Crystal record: Nb3Se2 (I4/mmm)

The starting structure is a calculated one from the Open Quantum Materials Database.

r2SCAN+D3(BJ): meta-GGA DFT (our DFT code), gave the structure
rVV10: plane-wave DFT (Quantum ESPRESSO), relaxed for itself
LDA: plane-wave DFT (our DFT code), relaxed for itself

Computing times, on virtual CPUs of a shared AMD EPYC server
Method | k-points | One run
r2SCAN+D3(BJ) (our DFT code) | 11×11×11 | 49 s on 1 CPU
r2SCAN+D3(BJ) (VASP) | 11×11×11 | not given
rVV10 (Quantum ESPRESSO) | 11×11×11 | not given
LDA (our DFT code) | 11×11×11 | 17 s on 1 CPU
r2SCAN (our DFT code) | 11×11×11 | 32 s on 1 CPU
TM (VASP) | 11×11×11 | not given
HSE06+D3(BJ) (our DFT code) | 10×10×10 | 92 s on 12 CPUs
One run is the wall time to compute the 5-atom cell from scratch, at fixed geometry with those k-points, plus any analysis of its bands, orbitals and charges, which differs between methods.

The density of states is a broadened average over interpolated bands, and can be 20% or more from the value at the Fermi level itself.

Property | r2SCAN+D3(BJ) | rVV10 | LDA
Formation energy (eV/atom) | −0.721 | −0.560 | −0.650
Volume per atom (Å³) | 19.26 | 20.23 | 18.53
Bulk modulus (GPa) | n/a | n/a | 79
Density of states at E_F (states/eV per atom) | 0.39 | 0.45 | 0.42
Shear modulus (GPa) | n/a | n/a | 48
Highest phonon at Γ (cm⁻¹) | n/a | n/a | 287

It has no band gap in r2SCAN+D3(BJ), and the states at the Fermi level are mainly Nb d. It has none in HSE06+D3(BJ) either.

At 0 K, LDA finds no imaginary vibration at the zone centre.

Tetragonal, I4/mmm (No. 139), with a = 3.394 Å, c = 16.719 Å
Se 4e (0, 0, 0.1658)
Nb 2a (0, 0, 0), 4e (0, 0, 0.4057)